Relaxed structures: Al2Te3

Superlattices of Al2Te3 and Sc2Te3 were built with (001) interfaces. Each has n planes of Al and then n of Sc, and n was varied. Each stands free: its atoms and lattice relaxed, so the two kinds of layer share one in-plane lattice. The two pure crystals are given unstrained, in the same structure.

Al2Te3 (I41md), relaxed in MS1 (VASP):
{"group": "I4_1md", "cell": {"a": 7.803, "c": 12.044}, "sites": [["Al", "8b", 0, 0.2296, 0.7501], ["Te", "4a", 0, 0, 0.3749], ["Te", "8b", 0, 0.2483, 0.9698]]}

ScAlTe3 (Imm2), 1 + 1 superlattice, relaxed in PBEsol (VASP):
{"group": "Imm2", "cell": {"a": 7.68, "b": 8.035, "c": 11.891}, "sites": [["Al", "4c", 0.2233, 0.5, 0.2558], ["Sc", "4d", 0, 0.2368, 0.9906], ["Te", "2a", 0, 0, 0.6306], ["Te", "2b", 0, 0.5, 0.8459], ["Te", "4c", 0.2338, 0.5, 0.4782], ["Te", "4d", 0, 0.2477, 0.2267]]}

ScAlTe3 (Imm2), 1 + 1 superlattice, relaxed in r2SCAN (VASP):
{"group": "Imm2", "cell": {"a": 7.778, "b": 8.209, "c": 12.353}, "sites": [["Al", "4c", 0.2236, 0.5, 0.2548], ["Sc", "4d", 0, 0.2348, 0.9939], ["Te", "2a", 0, 0, 0.6371], ["Te", "2b", 0, 0.5, 0.8601], ["Te", "4c", 0.2378, 0.5, 0.4689], ["Te", "4d", 0, 0.2554, 0.2234]]}

ScAlTe3 (Imm2), 1 + 1 superlattice, relaxed in MS1 (VASP):
{"group": "Imm2", "cell": {"a": 7.829, "b": 8.282, "c": 12.562}, "sites": [["Al", "4c", 0.2244, 0.5, 0.255], ["Sc", "4d", 0, 0.2348, 0.9947], ["Te", "2a", 0, 0, 0.6391], ["Te", "2b", 0, 0.5, 0.8638], ["Te", "4c", 0.2386, 0.5, 0.466], ["Te", "4d", 0, 0.2593, 0.2225]]}

ScAlTe3 (Pmm2), 2 + 2 superlattice, unstable to distortion according to a learned potential, relaxed in PBEsol (VASP):
{"group": "Pmm2", "cell": {"a": 7.731, "b": 7.772, "c": 12.191}, "sites": [["Al", "2f", 0.229, 0.5, 0.2489], ["Al", "2g", 0, 0.227, 0.0081], ["Sc", "2e", 0.2626, 0, 0.7519], ["Sc", "2h", 0.5, 0.2595, 0.4949], ["Te", "1a", 0, 0, 0.6019], ["Te", "1b", 0, 0.5, 0.8845], ["Te", "1c", 0.5, 0, 0.3457], ["Te", "1d", 0.5, 0.5, 0.1237], ["Te", "2e", 0.2574, 0, 0.9822], ["Te", "2f", 0.2352, 0.5, 0.4658], ["Te", "2g", 0, 0.244, 0.2235], ["Te", "2h", 0.5, 0.2666, 0.726]]}

ScAlTe3 (Pmm2), 2 + 2 superlattice, unstable to distortion according to a learned potential, relaxed in r2SCAN (VASP):
{"group": "Pmm2", "cell": {"a": 7.886, "b": 7.912, "c": 12.502}, "sites": [["Al", "2f", 0.2277, 0.5, 0.2477], ["Al", "2g", 0, 0.2271, 0.009], ["Sc", "2e", 0.2651, 0, 0.7535], ["Sc", "2h", 0.5, 0.2634, 0.4941], ["Te", "1a", 0, 0, 0.6122], ["Te", "1b", 0, 0.5, 0.8921], ["Te", "1c", 0.5, 0, 0.3538], ["Te", "1d", 0.5, 0.5, 0.1307], ["Te", "2e", 0.2495, 0, 0.9803], ["Te", "2f", 0.2384, 0.5, 0.4594], ["Te", "2g", 0, 0.2502, 0.2194], ["Te", "2h", 0.5, 0.2621, 0.7214]]}

ScAlTe3 (Pmm2), 2 + 2 superlattice, unstable to distortion according to a learned potential, relaxed in MS1 (VASP):
{"group": "Pmm2", "cell": {"a": 7.945, "b": 7.968, "c": 12.667}, "sites": [["Al", "2f", 0.2276, 0.5, 0.2477], ["Al", "2g", 0, 0.2277, 0.0093], ["Sc", "2e", 0.2656, 0, 0.7531], ["Sc", "2h", 0.5, 0.2648, 0.4948], ["Te", "1a", 0, 0, 0.6145], ["Te", "1b", 0, 0.5, 0.894], ["Te", "1c", 0.5, 0, 0.3577], ["Te", "1d", 0.5, 0.5, 0.1329], ["Te", "2e", 0.2459, 0, 0.9791], ["Te", "2f", 0.2381, 0.5, 0.4572], ["Te", "2g", 0, 0.2531, 0.2177], ["Te", "2h", 0.5, 0.2621, 0.7205]]}

Sc2Te3 (I41md), unstable to distortion according to a learned potential, relaxed in PBEsol (VASP):
{"group": "I4_1md", "cell": {"a": 7.795, "c": 12.598}, "sites": [["Sc", "8b", 0, 0.2382, 0.7529], ["Te", "4a", 0, 0, 0.3582], ["Te", "8b", 0, 0.2358, 0.9753]]}

Sc2Te3 (I41md), unstable to distortion according to a learned potential, relaxed in r2SCAN (VASP):
{"group": "I4_1md", "cell": {"a": 8.188, "c": 12.803}, "sites": [["Sc", "8b", 0, 0.2279, 0.7497], ["Te", "4a", 0, 0, 0.3754], ["Te", "8b", 0, 0.2442, 0.97]]}

Sc2Te3 (I41md), unstable to distortion according to a learned potential, relaxed in MS1 (VASP):
{"group": "I4_1md", "cell": {"a": 8.299, "c": 12.972}, "sites": [["Sc", "8b", 0, 0.2263, 0.7492], ["Te", "4a", 0, 0, 0.3802], ["Te", "8b", 0, 0.2463, 0.968]]}
